Trigonal CoCu2In4 from first principles

CoCu2In4 was modelled from CoCu2Al4 (R-3m; itself made from Al by substitution) by replacing Al by In.

How was it computed?
The geometry is from PBEsol (our DFT code, 420 eV cutoff) under symmetry constraints. Values from the hybrid HSE06 (our DFT code), the machine-learned potential SevenNet-0 and r2SCAN (our DFT code) follow a separate relaxation.

Computing times, on virtual CPUs of a shared AMD EPYC server
Method | k-points | One run
PBEsol (our DFT code) | 14×14×14 | 2.8 min on 2 CPUs
r2SCAN (our DFT code) | 14×14×14 | 93 s on 4 CPUs
HISS (our DFT code) | 11×11×11 | 2 min on 16 CPUs
HSE06 (our DFT code) | 11×11×11 | 2 min on 16 CPUs
SevenNet-0 | n/a | under 1 s on 1 CPU
PBEsol+DMFT (w2dynamics) | 12×12×12 | not given
One run is the wall time to compute the 7-atom cell from scratch, at fixed geometry with those k-points, plus any analysis of its bands, orbitals and charges, which differs between methods. DMFT's k-points and times are for primitive cells, which can have fewer atoms, and one run covers its bands and all the iterations of its loop.

A machine-learned potential finds that this structure, once disturbed, distorts and gains at least 147 meV per atom. HSE06 tends to make a metal's bands too wide and its moments too large, so a GGA is often nearer to measurement. The density of states is a broadened average over interpolated bands, and can be 20% or more from the value at the Fermi level itself. The spins were started parallel, and another order may lie lower.

Where are the atoms?
{"space_group": "R-3m (No. 166, hexagonal axes)", "abc_angstrom": [3.127, 3.127, 44.158], "angles": [90, 90, 120], "sites": [["In", "6c", 0, 0, 0.2103], ["In", "6c", 0, 0, 0.3635], ["Co", "3b", 0, 0, 0.5], ["Cu", "6c", 0, 0, 0.0764]]}

What does the calculation predict?
Method | Formation energy (eV/atom) | Spin moment per atom (μB) | Volume per atom (Å³) | Density of states at E_F (states/eV per atom)
PBEsol | 0.218 | 0.11 | 17.80 | 0.54
HSE06 | n/a | 0.23 | n/a | 0.31
SevenNet-0 | 0.195 | n/a | 18.66 | n/a
r2SCAN | n/a | 0.23 | n/a | 0.35

It has no band gap in PBEsol. It has none in HISS or HSE06 either. r2SCAN-L in the program VASP has no result, as it failed a test of convergence. Dynamical mean-field theory (PBEsol+DMFT in w2dynamics; U = 7.3 eV and J = 0.88 eV on Co d) describes the paramagnet at 600 K. Such results depend on U and J. The paramagnet is a Fermi liquid. It has a mass enhancement of 1.7 and no large unscreened d moment.

What is known of its stability?
At 0 K, SevenNet-0 finds it unstable against strain. In PBEsol it is unstable against its elements.